Relaxed structures from a DFT study of P on O's site in Ga2O3 (R-3c)

They can include metastable forms and reference structures, such as a clean host or a free molecule. Learned potentials proposed many of the starting structures, and made any amorphous part.

A periodic cell (Ga76O113P, charge +1), relaxed in r2SCAN:
190
Lattice="7.4783 10.0743 4.4812 12.4638 -1.4392 -4.4812 -4.9855 11.5135 -4.4812" pbc="T T T"
O 8.36 11.591 -8.074
O 8.182 8.417 -7.953
O 5.716 10.206 -7.868
Ga 7.457 10.144 -7.185
Ga 7.495 7.208 -6.436
Ga 4.992 11.515 -6.43
P 9.506 9.987 -6.263
Ga 10.27 11.985 -6.138
O 9.226 4.416 -5.59
O 6.507 5.765 -5.597
O 11.5 5.753 -5.599
O 9.227 6.991 -5.59
O 4.231 7.061 -5.603
O 1.749 8.77 -5.603
O 6.749 8.781 -5.584
O 4.018 10.076 -5.607
O 1.733 11.382 -5.596
O 6.761 11.37 -5.61
O 11.951 11.455 -5.56
O 4.238 13.075 -5.59
O 9.162 13.297 -5.569
O 6.495 14.398 -5.6
O 11.494 14.384 -5.6
O 9.22 15.773 -5.619
O 11.903 8.713 -5.518
Ga 7.486 4.322 -4.771
Ga 12.489 4.344 -4.781
Ga 0.021 8.629 -4.777
Ga 4.98 8.62 -4.792
Ga 2.494 12.943 -4.773
Ga 7.45 12.954 -4.766
Ga 9.98 17.302 -4.776
Ga 10.111 8.504 -4.701
Ga 12.581 13.038 -4.699
Ga 12.398 1.516 -4.254
Ga -2.528 9.931 -4.298
Ga 9.967 5.706 -4.186
Ga 5.005 5.76 -4.185
Ga 2.511 10.075 -4.193
Ga 4.985 14.393 -4.188
Ga 9.973 14.441 -4.154
Ga 12.458 18.695 -4.206
Ga 7.375 10.04 -4.139
Ga 12.544 10.094 -4.117
O 8.296 11.584 -3.476
O 8.458 0.003 -3.354
O 10.707 1.315 -3.365
O 13.207 3.05 -3.383
O 5.967 4.321 -3.35
O 10.957 4.311 -3.351
O 3.268 5.625 -3.37
O 8.238 5.62 -3.354
O 13.235 5.649 -3.37
O 0.782 7.324 -3.365
O 5.758 7.334 -3.368
O -1.498 8.593 -3.37
O 3.486 8.633 -3.371
O 8.483 8.658 -3.394
O 0.772 9.939 -3.368
O 3.253 11.646 -3.361
O 5.983 12.945 -3.363
O 10.959 12.951 -3.39
O 3.246 14.256 -3.366
O 15.727 15.944 -3.358
O 5.752 15.958 -3.37
O 10.743 15.976 -3.359
O 8.466 17.273 -3.359
O 13.431 17.268 -3.36
O 10.729 18.586 -3.363
O 8.228 3.008 -3.339
O 10.742 7.287 -3.334
O 13.492 8.639 -3.32
O 10.798 9.941 -3.328
O 5.698 9.951 -3.347
O 13.267 11.667 -3.303
O 0.961 12.921 -3.346
O -1.755 14.279 -3.314
O 8.235 14.258 -3.339
O 13.264 14.276 -3.336
O -1.876 11.342 -3.117
Ga 14.919 3.008 -2.568
Ga 4.983 2.892 -2.522
Ga 9.966 2.878 -2.528
Ga -2.484 7.176 -2.526
Ga 2.523 7.194 -2.546
Ga 7.496 7.2 -2.547
Ga 12.494 7.2 -2.514
Ga 4.978 11.528 -2.515
Ga 9.995 11.506 -2.538
Ga 14.994 11.52 -2.499
Ga 2.503 15.834 -2.541
Ga 7.487 15.836 -2.533
Ga 12.476 15.839 -2.523
Ga 9.968 20.156 -2.539
Ga 0.096 11.458 -2.442
Ga 2.506 4.342 -1.978
Ga 0.048 8.595 -1.953
Ga 17.459 12.947 -1.958
Ga 0.008 17.267 -1.955
Ga 5.006 17.252 -1.972
Ga 4.97 0.006 -1.918
Ga 7.473 4.308 -1.94
Ga 12.451 4.334 -1.944
Ga 4.993 8.63 -1.942
Ga 9.991 8.647 -1.92
Ga 14.968 8.649 -1.931
Ga 12.484 12.946 -1.909
Ga 2.52 12.968 -1.94
Ga 7.488 12.971 -1.943
Ga 9.975 17.278 -1.949
O 1.506 2.935 -1.193
O 4.21 18.803 -1.183
O 6.478 2.861 -1.108
O -0.75 4.217 -1.138
O 4.224 4.168 -1.109
O 9.213 4.183 -1.117
O 1.756 5.899 -1.132
O 6.732 5.882 -1.125
O 11.711 5.894 -1.119
O 16.7 5.881 -1.128
O 4.031 7.184 -1.131
O 8.998 7.202 -1.136
O 13.981 7.217 -1.105
O 1.788 8.504 -1.129
O 6.741 8.506 -1.143
O 11.719 8.507 -1.107
O 16.694 8.499 -1.122
O 4.257 10.206 -1.114
O 9.225 10.21 -1.131
O 14.211 10.213 -1.087
O 1.596 11.521 -1.088
O 6.53 11.515 -1.148
O 11.494 11.514 -1.107
O 16.473 11.525 -1.111
O 4.256 12.826 -1.124
O 9.228 12.816 -1.149
O 14.21 12.827 -1.085
O 1.802 14.545 -1.11
O 6.733 14.531 -1.126
O 11.716 14.519 -1.129
O 4.032 15.832 -1.128
O 9.006 15.837 -1.13
O 1.737 17.127 -1.128
O 6.739 17.143 -1.13
O 6.492 20.137 -1.108
O 4.164 1.523 -1.017
Ga 2.371 1.492 -0.322
Ga 5.003 5.743 -0.304
Ga 9.972 5.756 -0.307
Ga 2.535 10.068 -0.278
Ga 7.487 10.072 -0.305
Ga 12.474 10.073 -0.273
Ga 17.439 10.074 -0.315
Ga 5.007 14.394 -0.297
Ga 9.978 14.394 -0.312
Ga 2.462 18.687 -0.326
Ga 4.979 2.856 0.308
Ga 2.507 7.223 0.272
Ga 7.482 7.19 0.282
Ga 12.472 7.197 0.305
Ga 5 11.515 0.302
Ga 9.983 11.517 0.29
Ga 14.95 11.517 0.324
Ga 2.552 15.835 0.302
Ga 7.488 15.839 0.286
O 5.741 4.431 1.121
O 8.464 5.748 1.1
O 3.492 5.785 1.101
O 5.754 7.057 1.114
O 10.732 7.064 1.107
O 3.27 8.767 1.118
O 8.237 8.765 1.099
O 13.211 8.768 1.139
O 5.979 10.066 1.092
O 10.955 10.079 1.127
O 3.277 11.392 1.143
O 8.251 11.38 1.104
O 5.759 13.09 1.096
O 10.743 13.08 1.111
O 3.499 14.386 1.126
O 8.472 14.398 1.082
O 5.759 15.698 1.118
O 13.205 11.387 1.162
Ga 5 8.633 1.934
Ga 9.969 8.634 1.902
Ga 7.494 12.957 1.904
Ga 7.473 10.082 2.52
O 6.488 8.636 3.333
O 6.673 11.66 3.277
O 9.222 9.925 3.355

A periodic cell (Ga76O113P, charge +3), relaxed in r2SCAN:
190
Lattice="7.4783 10.0743 4.4812 12.4638 -1.4392 -4.4812 -4.9855 11.5135 -4.4812" pbc="T T T"
O 8.286 8.386 -7.988
O 8.535 11.65 -7.986
Ga 7.548 10.081 -7.852
O 5.695 10.192 -7.932
Ga 10.065 11.668 -6.581
Ga 7.473 7.132 -6.494
Ga 4.976 11.491 -6.467
P 7.691 10.028 -5.663
O 9.206 4.463 -5.607
O 6.499 5.755 -5.598
O 11.453 5.774 -5.599
O 4.249 7.084 -5.593
O 9.175 7.127 -5.61
O 1.749 8.77 -5.603
O 11.629 8.783 -5.589
O 4.048 10.063 -5.6
O 1.746 11.376 -5.611
O 11.667 11.4 -5.603
O 4.25 13.044 -5.591
O 9.176 13.012 -5.607
O 6.51 14.35 -5.59
O 11.463 14.382 -5.617
O 9.206 15.676 -5.605
O 6.749 8.698 -5.494
O 6.699 11.317 -5.438
Ga 7.473 4.309 -4.773
Ga 12.459 4.353 -4.786
Ga 0.019 8.617 -4.781
Ga 2.5 12.939 -4.777
Ga 12.46 12.958 -4.767
Ga 9.953 17.258 -4.782
Ga 4.968 8.639 -4.703
Ga 9.922 8.616 -4.672
Ga 7.483 12.949 -4.691
Ga 12.436 1.537 -4.238
Ga 9.971 5.731 -4.187
Ga 4.987 5.763 -4.188
Ga -2.418 10.042 -4.233
Ga 2.465 10.074 -4.195
Ga 12.43 10.068 -4.185
Ga 4.989 14.374 -4.181
Ga 9.983 14.407 -4.192
Ga 12.42 18.658 -4.216
O 8.456 -0.012 -3.369
O 8.237 2.985 -3.356
O 13.226 3.036 -3.372
O 5.978 4.325 -3.358
O 10.948 4.292 -3.362
O 3.247 5.647 -3.364
O 8.245 5.592 -3.36
O 13.211 5.625 -3.369
O 0.744 7.334 -3.367
O -1.506 8.617 -3.367
O 13.411 8.634 -3.359
O 10.67 9.946 -3.382
O 0.724 9.954 -3.362
O 3.21 11.636 -3.359
O 13.188 11.637 -3.355
O 0.955 12.952 -3.361
O 10.961 12.98 -3.364
O 3.247 14.237 -3.357
O -1.717 14.339 -3.416
O 8.255 14.255 -3.351
O 13.224 14.261 -3.362
O 5.756 15.94 -3.36
O 15.721 15.928 -3.375
O 10.739 15.969 -3.369
O 8.468 17.265 -3.371
O 13.455 17.273 -3.357
O 10.715 18.577 -3.366
O 10.749 1.276 -3.339
O 5.718 7.326 -3.327
O 10.703 7.307 -3.341
O 8.448 8.551 -3.258
O 3.455 8.654 -3.346
O 5.699 9.96 -3.286
O -1.802 11.649 -3.304
O 8.278 11.666 -3.285
O 5.975 12.954 -3.324
Ga 7.482 10.067 -2.747
Ga 14.955 2.943 -2.558
Ga 4.994 2.892 -2.545
Ga 9.972 2.85 -2.525
Ga 7.444 7.089 -2.521
Ga -2.489 7.182 -2.549
Ga 2.465 7.209 -2.541
Ga 12.46 7.176 -2.538
Ga -0.021 11.516 -2.527
Ga 14.931 11.509 -2.529
Ga 4.915 11.559 -2.534
Ga 10.041 11.554 -2.528
Ga 2.499 15.809 -2.532
Ga 7.497 15.84 -2.538
Ga 12.464 15.829 -2.534
Ga 9.965 20.143 -2.544
Ga 4.999 0.001 -1.961
Ga 2.507 4.361 -1.966
Ga 17.43 12.958 -1.955
Ga 5.002 17.237 -1.954
Ga 0.001 17.258 -1.957
Ga 7.492 4.283 -1.941
Ga 12.443 4.297 -1.949
Ga 4.92 8.644 -1.9
Ga 9.978 8.559 -1.879
Ga 14.931 8.63 -1.948
Ga -0.034 8.66 -1.945
Ga 2.46 12.948 -1.943
Ga 7.507 12.998 -1.894
Ga 12.474 12.969 -1.939
Ga 9.992 17.273 -1.948
O 1.504 2.931 -1.192
O 16.673 8.488 -1.15
O 6.736 8.618 -1.193
O 9.09 10.153 -1.207
O 6.586 11.43 -1.201
O 4.261 18.819 -1.178
O 4.237 1.563 -1.131
O 6.502 2.865 -1.119
O -0.77 4.204 -1.136
O 4.242 4.199 -1.132
O 9.222 4.156 -1.114
O 1.727 5.908 -1.129
O 6.724 5.886 -1.114
O 11.706 5.87 -1.13
O 16.69 5.874 -1.131
O 3.986 7.202 -1.11
O 8.97 7.152 -1.07
O 13.963 7.185 -1.125
O 1.706 8.522 -1.128
O 11.705 8.503 -1.119
O 4.203 10.23 -1.086
O 14.193 10.202 -1.114
O 1.468 11.516 -1.117
O 11.462 11.499 -1.126
O 16.466 11.517 -1.124
O 4.231 12.809 -1.118
O 9.24 12.82 -1.086
O 14.196 12.816 -1.116
O 1.728 14.512 -1.115
O 6.724 14.528 -1.111
O 11.713 14.53 -1.12
O 4.003 15.813 -1.118
O 9 15.84 -1.135
O 1.729 17.123 -1.133
O 6.733 17.135 -1.127
O 6.504 20.157 -1.124
Ga 2.498 1.506 -0.415
Ga 2.521 18.661 -0.369
Ga 9.987 5.718 -0.283
Ga 4.977 5.764 -0.298
Ga 2.451 10.079 -0.285
Ga 12.464 10.067 -0.293
Ga 17.409 10.067 -0.339
Ga 4.986 14.389 -0.294
Ga 9.98 14.419 -0.294
Ga 7.47 10.069 -0.099
Ga 5.022 2.9 0.278
Ga 7.508 7.146 0.318
Ga 2.477 7.21 0.285
Ga 12.471 7.183 0.292
Ga 4.925 11.507 0.309
Ga 14.946 11.506 0.3
Ga 9.99 11.56 0.311
Ga 2.495 15.801 0.297
Ga 7.478 15.84 0.29
O 5.753 4.464 1.116
O 8.471 5.718 1.13
O 3.486 5.788 1.114
O 10.743 7.05 1.104
O 5.758 7.097 1.097
O 8.224 8.742 1.146
O 3.227 8.769 1.112
O 13.206 8.765 1.121
O 5.945 10.093 1.147
O 10.91 10.071 1.098
O 3.208 11.386 1.127
O 8.254 11.385 1.143
O 13.202 11.38 1.116
O 5.755 13.048 1.096
O 10.747 13.105 1.12
O 3.475 14.368 1.122
O 8.461 14.41 1.096
O 5.74 15.684 1.12
Ga 4.954 8.629 1.937
Ga 9.987 8.602 1.924
Ga 7.485 12.984 1.919
Ga 7.468 10.073 2.544
O 6.509 8.636 3.376
O 9.189 9.957 3.392
O 6.725 11.627 3.387

A periodic cell (Ga76O113P, atomic moments summing to 0.7 μB), relaxed in r2SCAN:
190
Lattice="7.4783 10.0743 4.4812 12.4638 -1.4392 -4.4812 -4.9855 11.5135 -4.4812" pbc="T T T"
O 5.69 10.209 -7.869
O 8.437 11.566 -7.946
O 8.226 8.521 -7.835
Ga 7.39 10.16 -7.098
Ga 10.164 11.761 -6.487
Ga 7.469 7.212 -6.41
Ga 4.93 11.529 -6.429
O 9.21 4.406 -5.594
O 11.492 5.749 -5.601
O 6.491 5.752 -5.599
O 4.202 7.041 -5.603
O 9.208 6.961 -5.581
O 6.636 8.726 -5.589
O 11.848 8.719 -5.573
O 1.728 8.759 -5.61
O 3.977 10.069 -5.605
P 9.145 10.075 -5.602
O 1.725 11.387 -5.605
O 6.635 11.416 -5.613
O 11.849 11.437 -5.628
O 4.205 13.096 -5.601
O 9.209 13.191 -5.62
O 6.493 14.387 -5.601
O 11.495 14.409 -5.602
O 9.21 15.743 -5.609
Ga 7.465 4.307 -4.775
Ga 12.477 4.323 -4.783
Ga -0.004 8.641 -4.784
Ga 4.93 8.606 -4.778
Ga 7.47 12.932 -4.791
Ga 2.483 12.952 -4.772
Ga 12.508 12.996 -4.753
Ga 9.972 17.284 -4.772
Ga 10.163 8.392 -4.713
Ga 12.44 1.472 -4.222
Ga 4.984 5.748 -4.188
Ga 9.946 5.663 -4.179
Ga -2.484 10.089 -4.187
Ga 2.492 10.078 -4.196
Ga 12.498 10.093 -4.179
Ga 4.987 14.389 -4.185
Ga 9.968 14.399 -4.187
Ga 12.452 18.694 -4.2
Ga 7.388 9.986 -4.103
O 8.441 -0.001 -3.36
O 10.707 1.314 -3.384
O 8.227 2.997 -3.356
O 13.213 3.034 -3.379
O 5.96 4.31 -3.363
O 10.955 4.29 -3.354
O 3.247 5.62 -3.367
O 13.223 5.635 -3.362
O 0.765 7.321 -3.365
O 3.463 8.629 -3.368
O 0.77 9.937 -3.374
O 3.248 11.646 -3.366
O 8.225 11.626 -3.369
O -1.668 11.662 -3.436
O 5.962 12.95 -3.357
O 10.952 12.944 -3.375
O 0.991 12.963 -3.373
O 3.254 14.267 -3.357
O 8.23 14.256 -3.364
O 13.232 14.269 -3.355
O -1.726 14.352 -3.395
O 5.741 15.957 -3.357
O 10.726 15.96 -3.366
O 15.714 15.971 -3.354
O 8.453 17.266 -3.356
O 13.441 17.27 -3.362
O 10.721 18.576 -3.363
O 8.221 5.599 -3.345
O 10.736 7.24 -3.325
O 5.723 7.309 -3.341
O -1.511 8.647 -3.348
O 8.437 8.581 -3.258
O 13.457 8.635 -3.346
O 5.69 9.936 -3.334
O 10.797 9.928 -3.285
O 13.237 11.657 -3.347
Ga 4.977 2.878 -2.546
Ga 9.963 2.865 -2.529
Ga 14.938 2.978 -2.541
Ga -2.49 7.191 -2.534
Ga 2.505 7.184 -2.538
Ga 7.454 7.161 -2.502
Ga 12.486 7.192 -2.507
Ga 0.032 11.502 -2.541
Ga 4.97 11.526 -2.522
Ga 9.977 11.502 -2.536
Ga 14.964 11.517 -2.527
Ga 2.502 15.834 -2.527
Ga 7.474 15.822 -2.535
Ga 12.46 15.832 -2.533
Ga 9.955 20.143 -2.539
Ga 2.5 4.321 -1.957
Ga 0.042 8.601 -1.967
Ga 17.451 12.94 -1.955
Ga 7.475 12.953 -1.95
Ga 9.955 17.262 -1.951
Ga 4.976 0.006 -1.945
Ga 7.481 4.305 -1.945
Ga 12.45 4.319 -1.942
Ga 4.978 8.629 -1.932
Ga 9.945 8.636 -1.908
Ga 14.954 8.642 -1.946
Ga 12.461 12.945 -1.94
Ga 2.499 12.968 -1.946
Ga 0.017 17.279 -1.942
Ga 4.989 17.275 -1.939
O 1.514 2.893 -1.156
O 4.219 1.587 -1.132
O 6.495 2.877 -1.124
O -0.752 4.196 -1.133
O 4.237 4.2 -1.129
O 9.216 4.185 -1.116
O 1.745 5.887 -1.126
O 6.727 5.874 -1.108
O 11.71 5.879 -1.108
O 16.693 5.891 -1.121
O 4.009 7.191 -1.119
O 8.992 7.18 -1.084
O 13.975 7.205 -1.11
O 1.767 8.495 -1.125
O 6.702 8.497 -1.09
O 11.696 8.488 -1.107
O 16.685 8.504 -1.125
O 4.229 10.205 -1.114
O 9.207 10.211 -1.108
O 14.194 10.204 -1.115
O 1.55 11.519 -1.12
O 6.496 11.513 -1.122
O 11.481 11.518 -1.108
O 16.458 11.512 -1.126
O 4.231 12.828 -1.118
O 9.213 12.82 -1.131
O 14.195 12.82 -1.114
O 1.769 14.545 -1.115
O 6.72 14.52 -1.122
O 11.703 14.513 -1.127
O 4.018 15.84 -1.111
O 8.984 15.825 -1.126
O 1.746 17.149 -1.113
O 6.723 17.14 -1.114
O 4.232 18.843 -1.11
O 6.496 20.144 -1.133
Ga 2.468 1.44 -0.332
Ga 9.973 5.748 -0.281
Ga 4.989 5.76 -0.292
Ga 2.498 10.074 -0.291
Ga 7.468 10.071 -0.292
Ga 12.456 10.068 -0.296
Ga 17.436 10.078 -0.312
Ga 4.988 14.395 -0.296
Ga 9.965 14.387 -0.304
Ga 2.497 18.717 -0.288
Ga 5.009 2.894 0.271
Ga 2.492 7.214 0.287
Ga 7.482 7.194 0.312
Ga 12.458 7.192 0.308
Ga 4.982 11.516 0.296
Ga 9.969 11.514 0.293
Ga 14.943 11.511 0.298
Ga 2.512 15.844 0.302
Ga 7.477 15.831 0.291
O 5.75 4.454 1.121
O 3.484 5.791 1.114
O 8.461 5.755 1.136
O 5.747 7.067 1.131
O 10.726 7.061 1.134
O 3.253 8.771 1.121
O 8.232 8.767 1.125
O 13.211 8.764 1.12
O 5.962 10.077 1.119
O 10.946 10.073 1.12
O 3.252 11.389 1.127
O 8.232 11.383 1.113
O 13.21 11.381 1.121
O 5.742 13.087 1.112
O 10.723 13.085 1.11
O 3.478 14.395 1.121
O 8.457 14.395 1.106
O 5.744 15.704 1.122
Ga 4.986 8.64 1.944
Ga 9.966 8.634 1.946
Ga 7.483 12.954 1.928
Ga 7.469 10.08 2.528
O 9.208 9.939 3.347
O 6.699 11.65 3.329
O 6.498 8.64 3.364

A periodic cell (Ga76O113P, charge +2, atomic moments summing to 0.8 μB), relaxed in r2SCAN:
190
Lattice="7.4783 10.0743 4.4812 12.4638 -1.4392 -4.4812 -4.9855 11.5135 -4.4812" pbc="T T T"
O 5.697 10.186 -7.853
O 8.485 11.489 -7.795
O 8.3 8.556 -7.727
Ga 7.38 10.092 -7.088
Ga 10.077 11.687 -6.539
Ga 7.453 7.186 -6.445
Ga 4.987 11.504 -6.418
O 11.835 11.415 -5.668
O 9.226 4.368 -5.584
O 6.501 5.743 -5.607
O 11.497 5.765 -5.6
O 9.159 6.845 -5.64
O 4.247 7.063 -5.619
O 11.958 8.694 -5.646
O 1.758 8.761 -5.638
O 6.799 8.793 -5.571
O 4.035 10.056 -5.608
O 6.788 11.335 -5.592
O 1.754 11.371 -5.631
O 4.25 13.064 -5.593
O 9.222 13.154 -5.618
O 6.507 14.386 -5.594
O 11.489 14.41 -5.612
O 9.215 15.738 -5.611
Ga 10.301 8.108 -5.066
P 9.622 10.143 -4.877
Ga 7.47 4.29 -4.78
Ga 12.486 4.311 -4.782
Ga 0.027 8.64 -4.823
Ga 4.989 8.61 -4.777
Ga 2.505 12.935 -4.789
Ga 7.495 12.96 -4.774
Ga 12.486 13.001 -4.771
Ga 9.964 17.297 -4.79
Ga 12.606 10.121 -4.275
Ga 12.478 1.436 -4.181
Ga 9.938 5.6 -4.153
Ga 5.005 5.744 -4.197
Ga -2.47 10.07 -4.188
Ga 2.536 10.062 -4.218
Ga 4.995 14.39 -4.177
Ga 9.971 14.426 -4.194
Ga 12.449 18.686 -4.217
Ga 7.37 10.045 -4.03
O 10.624 10.241 -3.564
O 8.463 -0.007 -3.362
O 8.245 2.983 -3.352
O 13.229 3.013 -3.368
O 5.976 4.304 -3.371
O 3.275 5.608 -3.367
O 13.215 5.635 -3.371
O 0.806 7.304 -3.389
O 5.744 7.322 -3.371
O 10.704 7.299 -3.395
O 3.489 8.618 -3.373
O 13.428 8.657 -3.375
O 0.799 9.919 -3.423
O 3.257 11.64 -3.377
O 13.228 11.657 -3.363
O 5.968 12.944 -3.361
O 1.009 12.955 -3.394
O 10.951 12.999 -3.358
O -1.725 14.316 -3.405
O 3.26 14.264 -3.362
O 8.238 14.268 -3.359
O 13.234 14.267 -3.363
O 5.751 15.963 -3.359
O 10.738 15.978 -3.369
O 15.714 15.965 -3.39
O 8.46 17.271 -3.374
O 13.463 17.284 -3.355
O 10.722 18.581 -3.383
O 10.751 1.276 -3.339
O 10.971 4.269 -3.343
O 8.224 5.597 -3.345
O -1.503 8.632 -3.33
O 5.675 9.945 -3.328
O -1.703 11.642 -3.347
O 8.218 11.674 -3.316
O 8.38 8.642 -3.194
Ga -2.49 7.138 -2.576
Ga 0.072 11.491 -2.613
Ga 9.964 20.145 -2.563
Ga 9.977 2.837 -2.514
Ga 4.996 2.873 -2.548
Ga 14.956 2.947 -2.543
Ga 7.439 7.147 -2.495
Ga 2.553 7.166 -2.543
Ga 12.462 7.206 -2.541
Ga 4.962 11.534 -2.506
Ga 14.967 11.516 -2.528
Ga 2.502 15.833 -2.536
Ga 7.489 15.839 -2.541
Ga 12.464 15.829 -2.54
Ga 9.945 11.672 -2.398
Ga 5.001 -0.004 -1.968
Ga 0.127 8.545 -2.034
Ga 14.958 8.645 -1.95
Ga 2.518 12.98 -1.961
Ga 0.014 17.279 -1.952
Ga 9.983 17.262 -1.965
Ga 2.504 4.306 -1.937
Ga 7.491 4.293 -1.943
Ga 12.46 4.323 -1.94
Ga 4.981 8.631 -1.923
Ga 9.867 8.595 -1.918
Ga 17.466 12.908 -1.941
Ga 7.439 12.981 -1.927
Ga 12.48 12.967 -1.947
Ga 4.992 17.269 -1.939
O 11.647 8.551 -1.22
O 1.586 11.514 -1.154
O 4.244 1.556 -1.126
O 1.519 2.862 -1.109
O 6.509 2.861 -1.132
O -0.741 4.175 -1.111
O 4.244 4.179 -1.129
O 9.225 4.169 -1.114
O 1.753 5.879 -1.126
O 6.725 5.865 -1.115
O 11.693 5.903 -1.135
O 16.694 5.892 -1.128
O 4.027 7.178 -1.123
O 8.974 7.154 -1.089
O 13.95 7.219 -1.133
O 1.804 8.48 -1.134
O 6.697 8.495 -1.073
O 16.696 8.498 -1.132
O 4.245 10.205 -1.106
O 9.228 10.227 -1.118
O 14.191 10.202 -1.128
O 6.5 11.514 -1.11
O 11.478 11.533 -1.127
O 16.469 11.49 -1.118
O 4.241 12.828 -1.115
O 14.203 12.809 -1.125
O 9.178 12.857 -1.069
O 1.756 14.533 -1.123
O 6.717 14.539 -1.114
O 11.711 14.522 -1.123
O 4.018 15.834 -1.114
O 8.999 15.832 -1.128
O 1.738 17.137 -1.125
O 6.729 17.147 -1.117
O 4.239 18.846 -1.098
O 6.505 20.152 -1.125
Ga 2.515 1.423 -0.34
Ga 4.994 5.745 -0.293
Ga 9.972 5.735 -0.276
Ga 2.524 10.059 -0.3
Ga 7.476 10.072 -0.284
Ga 12.45 10.068 -0.319
Ga 17.445 10.064 -0.3
Ga 4.986 14.394 -0.287
Ga 9.984 14.411 -0.277
Ga 2.498 18.687 -0.309
Ga 5.021 2.886 0.268
Ga 2.496 7.199 0.288
Ga 7.476 7.192 0.322
Ga 12.457 7.183 0.286
Ga 4.991 11.511 0.312
Ga 14.955 11.499 0.299
Ga 2.508 15.825 0.286
Ga 7.496 15.819 0.284
Ga 9.971 11.509 0.351
O 5.753 4.447 1.114
O 3.486 5.777 1.111
O 8.467 5.759 1.14
O 5.745 7.066 1.135
O 10.732 7.071 1.117
O 3.241 8.769 1.12
O 8.244 8.766 1.126
O 13.203 8.759 1.085
O 5.972 10.076 1.139
O 10.953 10.063 1.115
O 3.247 11.384 1.122
O 8.235 11.378 1.139
O 13.211 11.375 1.104
O 5.754 13.073 1.13
O 10.731 13.077 1.132
O 3.485 14.388 1.12
O 8.471 14.392 1.134
O 5.766 15.679 1.121
Ga 4.983 8.638 1.938
Ga 9.976 8.629 1.946
Ga 7.489 12.951 1.954
Ga 7.479 10.07 2.54
O 6.52 8.633 3.387
O 9.218 9.935 3.375
O 6.736 11.631 3.39
